Computed properties of Nb8Al2C3N3 (P-3m1)

Nb8Al2C3N3 was built from Hf8Al2C3N3 (P-3m1; itself made from Ti4AlN3 by substitution) by replacing Hf by Nb.

We optimised the atoms and lattice with plane-wave PBE in GPAW, keeping the symmetry. For comparison we relaxed it with the machine-learned potential MACE-MPA-0.

Computing times, on virtual CPUs of a shared server
Method | k-points | One run
PBE (GPAW) | 12×12×2 | 4 min on 8 CPUs
r2SCAN (VASP) | 12×12×2 | not given
MACE-MPA-0 | n/a | under 1 s on 1 CPU
One run is the wall time to compute the 16-atom cell from scratch, at fixed geometry with those k-points, plus any analysis of its bands, orbitals and charges, which differs between methods.

The density of states is a broadened average over interpolated bands, and can be 20% or more from the value at the Fermi level itself. The formation energy's elemental references include diamond-cubic C.

data_Nb8Al2C3N3
_symmetry_space_group_name_H-M 'P-3m1'
_symmetry_Int_Tables_number 164
_cell_length_a 3.113
_cell_length_b 3.113
_cell_length_c 24.377
_cell_angle_alpha 90
_cell_angle_beta 90
_cell_angle_gamma 120
loop_
_atom_site_label
_atom_site_fract_x
_atom_site_fract_y
_atom_site_fract_z
C1 0.6667 0.3333 0.1076
C2 0 0 0.5
N1 0.6667 0.3333 0.3925
N2 0 0 0
Al1 0.3333 0.6667 0.25
Nb1 0.3333 0.6667 0.449
Nb2 0 0 0.3409
Nb3 0 0 0.1554
Nb4 0.3333 0.6667 0.0564

At 0 K, MACE-MPA-0 finds no imaginary vibration in a supercell of 64 atoms.

Property | Method and value
Formation energy (eV/atom) | PBE gives −0.760, MACE-MPA-0 gives −0.704
Volume per atom (Å³) | PBE gives 12.79, MACE-MPA-0 gives 12.87
Bulk modulus (GPa) | MACE-MPA-0 gives 227
Density of states within 0.4 eV of E_F (states/eV per atom) | PBE gives 0.41

It has no band gap in PBE, and the states at the Fermi level are mainly Nb d.